Relaxed structures: In3Se

The crystal structure of In3Se was changed from Imm2 to R-3m or I4/mmm. The composition was held, and the atoms and the lattice relaxed within each structure's symmetry.

In3Se (R-3m), relaxed in r2SCAN (our DFT code):
{"group": "R-3m", "cell": {"a": 3.98, "c": 23.416}, "sites": [["In", "3a", 0, 0, 0], ["In", "6c", 0, 0, 0.2437], ["Se", "3b", 0, 0, 0.5]]}

In3Se (R-3m), relaxed in HSE06 (our DFT code):
{"group": "R-3m", "cell": {"a": 3.971, "c": 23.681}, "sites": [["In", "3a", 0, 0, 0], ["In", "6c", 0, 0, 0.243], ["Se", "3b", 0, 0, 0.5]]}

In3Se (R-3m), relaxed in HSEsol (our DFT code):
{"group": "R-3m", "cell": {"a": 3.911, "c": 23.183}, "sites": [["In", "3a", 0, 0, 0], ["In", "6c", 0, 0, 0.244], ["Se", "3b", 0, 0, 0.5]]}

In3Se (I4/mmm), unstable to distortion according to a learned potential, relaxed in r2SCAN (our DFT code):
{"group": "I4/mmm", "cell": {"a": 4.536, "c": 20.613}, "sites": [["In", "4c", 0, 0.5, 0], ["In", "4d", 0, 0.5, 0.25], ["In", "4e", 0, 0, 0.1268], ["Se", "4e", 0, 0, 0.3796]]}

In3Se (I4/mmm), unstable to distortion according to a learned potential, relaxed in PBEsol (VASP):
{"group": "I4/mmm", "cell": {"a": 4.496, "c": 20.03}, "sites": [["In", "4c", 0, 0.5, 0], ["In", "4d", 0, 0.5, 0.25], ["In", "4e", 0, 0, 0.1263], ["Se", "4e", 0, 0, 0.3793]]}

In3Se (I4/mmm), unstable to distortion according to a learned potential, relaxed in HSE06 (our DFT code):
{"group": "I4/mmm", "cell": {"a": 4.571, "c": 20.424}, "sites": [["In", "4c", 0, 0.5, 0], ["In", "4d", 0, 0.5, 0.25], ["In", "4e", 0, 0, 0.126], ["Se", "4e", 0, 0, 0.3795]]}

In3Se (I4/mmm), unstable to distortion according to a learned potential, relaxed in HSEsol (our DFT code):
{"group": "I4/mmm", "cell": {"a": 4.485, "c": 20.208}, "sites": [["In", "4c", 0, 0.5, 0], ["In", "4d", 0, 0.5, 0.25], ["In", "4e", 0, 0, 0.1261], ["Se", "4e", 0, 0, 0.3786]]}
